Relaxed structures: MgB2

In MgB2, one Mg atom in 24 was replaced by Be or Lu. All runs used one cell of 72 atoms, in which the atoms and the lattice relaxed.

MgB2 (P6/mmm), relaxed in r2SCAN+D4:
{"group": "P6/mmm", "cell": {"a": 3.063, "c": 3.485}, "sites": [["B", "2d", "1/3", "2/3", 0.5], ["Mg", "1a", 0, 0, 0]]}

Be substituting for Mg in MgB2 (P6/mmm), 1 in 24, relaxed in r2SCAN:
{"group": "R3m", "cell": {"a": 10.614, "c": 21.084}, "sites": [["B", "18c", 0, 0.1665, 0.0837], ["B", "18c", 0.0001, 0.1665, 0.5832], ["B", "18c", 0.0003, 0.3336, 0.7493], ["B", "18c", 0.0003, 0.1671, 0.7496], ["B", "18c", 0.0008, 0.334, 0.5832], ["B", "18c", 0.1656, 0.0001, 0.9158], ["B", "18c", 0.1663, 0.4996, 0.9171], ["B", "18c", 0.1664, 0.4994, 0.0831], ["Be", "3a", 0, 0, 0.044], ["Mg", "3a", 0, 0, 0.1711], ["Mg", "3a", 0, 0, 0.3337], ["Mg", "3a", 0, 0, 0.4996], ["Mg", "3a", 0, 0, 0.6666], ["Mg", "3a", 0, 0, 0.8335], ["Mg", "9b", 0.0001, 0.5, 0.1661], ["Mg", "9b", 0.0005, 0.5003, 0.5001], ["Mg", "9b", 0.004, 0.502, 0.666], ["Mg", "9b", 0.1668, 0.3336, 0.3332], ["Mg", "9b", 0.167, 0.3339, 0.1669], ["Mg", "9b", 0.1685, 0.3371, 0.6658]]}

Be substituting for Mg in MgB2 (P6/mmm), 1 in 24, relaxed in PBEsol:
{"group": "R3m", "cell": {"a": 10.598, "c": 20.96}, "sites": [["B", "18c", 0, 0.1662, 0.0833], ["B", "18c", 0.0001, 0.1666, 0.5833], ["B", "18c", 0.0003, 0.167, 0.7498], ["B", "18c", 0.0003, 0.3336, 0.7493], ["B", "18c", 0.0008, 0.334, 0.5832], ["B", "18c", 0.1655, 0.0001, 0.9163], ["B", "18c", 0.1664, 0.4997, 0.917], ["B", "18c", 0.1664, 0.4995, 0.0832], ["Be", "3a", 0, 0, 0.0393], ["Mg", "3a", 0, 0, 0.17], ["Mg", "3a", 0, 0, 0.3337], ["Mg", "3a", 0, 0, 0.4997], ["Mg", "3a", 0, 0, 0.6667], ["Mg", "3a", 0, 0, 0.8338], ["Mg", "9b", 0.0004, 0.5002, 0.5001], ["Mg", "9b", 0.0035, 0.5017, 0.6661], ["Mg", "9b", 0.1667, 0.3333, 0.4996], ["Mg", "9b", 0.1668, 0.3335, 0.3333], ["Mg", "9b", 0.1668, 0.3337, 0.1668], ["Mg", "9b", 0.1683, 0.3366, 0.666]]}

Be substituting for Mg in MgB2 (P6/mmm), 1 in 24, relaxed in r2SCAN+D4:
{"group": "R3m", "cell": {"a": 10.588, "c": 20.956}, "sites": [["B", "18c", 0, 0.1664, 0.0839], ["B", "18c", 0.0001, 0.1665, 0.5836], ["B", "18c", 0.0003, 0.3336, 0.7496], ["B", "18c", 0.0003, 0.1671, 0.75], ["B", "18c", 0.0008, 0.334, 0.5836], ["B", "18c", 0.1656, 0.0001, 0.9164], ["B", "18c", 0.1663, 0.4997, 0.9175], ["B", "18c", 0.1664, 0.4994, 0.0835], ["Be", "3a", 0, 0, 0.0428], ["Mg", "3a", 0, 0, 0.1711], ["Mg", "3a", 0, 0, 0.3341], ["Mg", "3a", 0, 0, 0.5], ["Mg", "3a", 0, 0, 0.667], ["Mg", "3a", 0, 0, 0.834], ["Mg", "9b", 0.0001, 0.5, 0.1666], ["Mg", "9b", 0.0004, 0.5002, 0.5004], ["Mg", "9b", 0.0038, 0.5019, 0.6664], ["Mg", "9b", 0.1668, 0.3336, 0.3336], ["Mg", "9b", 0.1669, 0.3338, 0.1672], ["Mg", "9b", 0.1684, 0.3369, 0.6663]]}

Be substituting for Mg in MgB2 (P6/mmm), 1 in 24, relaxed in HSE06:
{"group": "R3m", "cell": {"a": 10.62, "c": 20.994}, "sites": [["B", "18c", 0, 0.3331, 0.0826], ["B", "18c", 0.0001, 0.1664, 0.0833], ["B", "18c", 0.0001, 0.1665, 0.5833], ["B", "18c", 0.0003, 0.1671, 0.7496], ["B", "18c", 0.0008, 0.334, 0.5833], ["B", "18c", 0.1656, 0.0001, 0.9159], ["B", "18c", 0.1663, 0.4993, 0.0831], ["B", "18c", 0.1664, 0.4997, 0.9171], ["Be", "3a", 0, 0, 0.0429], ["Mg", "3a", 0, 0, 0.171], ["Mg", "3a", 0, 0, 0.3338], ["Mg", "3a", 0, 0, 0.4995], ["Mg", "3a", 0, 0, 0.6668], ["Mg", "3a", 0, 0, 0.8337], ["Mg", "9b", 0, 0.5, 0.1662], ["Mg", "9b", 0.0005, 0.5002, 0.5001], ["Mg", "9b", 0.0037, 0.5019, 0.6659], ["Mg", "9b", 0.1667, 0.3335, 0.3332], ["Mg", "9b", 0.1669, 0.3339, 0.1669], ["Mg", "9b", 0.1685, 0.3369, 0.6658]]}

Lu substituting for Mg in MgB2 (P6/mmm), 1 in 24, relaxed in r2SCAN:
{"group": "R-3m", "cell": {"a": 10.652, "c": 21.151}, "sites": [["B", "36i", 0, 0.3343, 0.084], ["B", "36i", 0.0001, 0.1669, 0.5833], ["B", "36i", 0.0001, 0.1687, 0.9159], ["B", "36i", 0.0002, 0.1668, 0.7497], ["Lu", "3a", 0, 0, 0], ["Mg", "3b", 0, 0, 0.5], ["Mg", "6c", 0, 0, 0.1668], ["Mg", "6c", 0, 0, 0.3335], ["Mg", "9d", 0, 0.5, 0.5], ["Mg", "9e", 0, 0.5, 0], ["Mg", "18h", 0, 0.5, 0.1666], ["Mg", "18h", 0.002, 0.501, 0.3333]]}

Lu substituting for Mg in MgB2 (P6/mmm), 1 in 24, relaxed in PBEsol:
{"group": "R-3m", "cell": {"a": 10.632, "c": 21.067}, "sites": [["B", "36i", 0, 0.3343, 0.0839], ["B", "36i", 0.0001, 0.1684, 0.9161], ["B", "36i", 0.0001, 0.1668, 0.5833], ["B", "36i", 0.0002, 0.1669, 0.7498], ["Lu", "3a", 0, 0, 0], ["Mg", "3b", 0, 0, 0.5], ["Mg", "6c", 0, 0, 0.1668], ["Mg", "6c", 0, 0, 0.3334], ["Mg", "9d", 0, 0.5, 0.5], ["Mg", "9e", 0, 0.5, 0], ["Mg", "18h", 0, 0.5, 0.8334], ["Mg", "18h", 0.0018, 0.5009, 0.3333]]}

Lu substituting for Mg in MgB2 (P6/mmm), 1 in 24, relaxed in r2SCAN+D4:
{"group": "R-3m", "cell": {"a": 10.624, "c": 21.042}, "sites": [["B", "36i", 0, 0.3343, 0.084], ["B", "36i", 0.0001, 0.1668, 0.5833], ["B", "36i", 0.0001, 0.1687, 0.9159], ["B", "36i", 0.0002, 0.1668, 0.7497], ["Lu", "3a", 0, 0, 0], ["Mg", "3b", 0, 0, 0.5], ["Mg", "6c", 0, 0, 0.1668], ["Mg", "6c", 0, 0, 0.3334], ["Mg", "9d", 0, 0.5, 0.5], ["Mg", "9e", 0, 0.5, 0], ["Mg", "18h", 0.0001, 0.5, 0.1666], ["Mg", "18h", 0.002, 0.501, 0.3333]]}

Lu substituting for Mg in MgB2 (P6/mmm), 1 in 24, relaxed in HSE06:
{"group": "R-3m", "cell": {"a": 10.661, "c": 21.067}, "sites": [["B", "36i", 0.0001, 0.1666, 0.7499], ["B", "36i", 0.0001, 0.1689, 0.0841], ["B", "36i", 0.0001, 0.3342, 0.084], ["B", "36i", 0.0002, 0.1667, 0.5833], ["Lu", "3a", 0, 0, 0], ["Mg", "3b", 0, 0, 0.5], ["Mg", "6c", 0, 0, 0.1668], ["Mg", "6c", 0, 0, 0.3335], ["Mg", "9d", 0, 0.5, 0.5], ["Mg", "9e", 0, 0.5, 0], ["Mg", "18h", 0.0003, 0.5001, 0.1665], ["Mg", "18h", 0.0023, 0.5012, 0.3333]]}
